Crystal record: Ag3TeSe (P4mm)

Ag3TeSe was built from Cu3Te2 (P4mm) by making a 1 + 1 superlattice of Te and Se (100) planes, then replacing Cu by Ag.

The geometry is from PBEsol (VASP, 520 eV cutoff) under symmetry constraints. Values from the machine-learned potential PET-OMat-S follow a separate relaxation.

Computing times, on virtual CPUs of a shared server
Method | k-points | One run
PBEsol (VASP) | 9×9×6 | 71 s on 1 CPU
r2SCAN (VASP) | 9×9×6 | 5.5 min on 2 CPUs
PET-OMat-S | n/a | under 1 s on 1 CPU
One run is the wall time to compute the 5-atom cell from scratch, at fixed geometry with those k-points, plus any analysis of its bands, orbitals and charges, which differs between methods.

The density of states is a broadened average over interpolated bands, and can be 20% or more from the value at the Fermi level itself.

data_Ag3TeSe
_symmetry_space_group_name_H-M 'P4mm'
_symmetry_Int_Tables_number 99
_cell_length_a 4.215
_cell_length_b 4.215
_cell_length_c 6.183
_cell_angle_alpha 90
_cell_angle_beta 90
_cell_angle_gamma 90
loop_
_atom_site_label
_atom_site_fract_x
_atom_site_fract_y
_atom_site_fract_z
Ag1 0 0.5 0.0276
Ag2 0 0 0.7028
Se1 0 0 0.282
Te1 0.5 0.5 0.6901

At 0 K, PET-OMat-S finds a vibration that is very soft or unstable.

Formation energy (eV/atom): PBEsol gives −0.022, PET-OMat-S gives −0.050
Volume per atom (Å³): PBEsol gives 21.97, PET-OMat-S gives 23.65
Bulk modulus (GPa): PET-OMat-S gives 46
Density of states at E_F (states/eV per atom): PBEsol gives 0.48

It has no band gap in PBEsol, and the states at the Fermi level are mainly Ag d, Te p and Se p.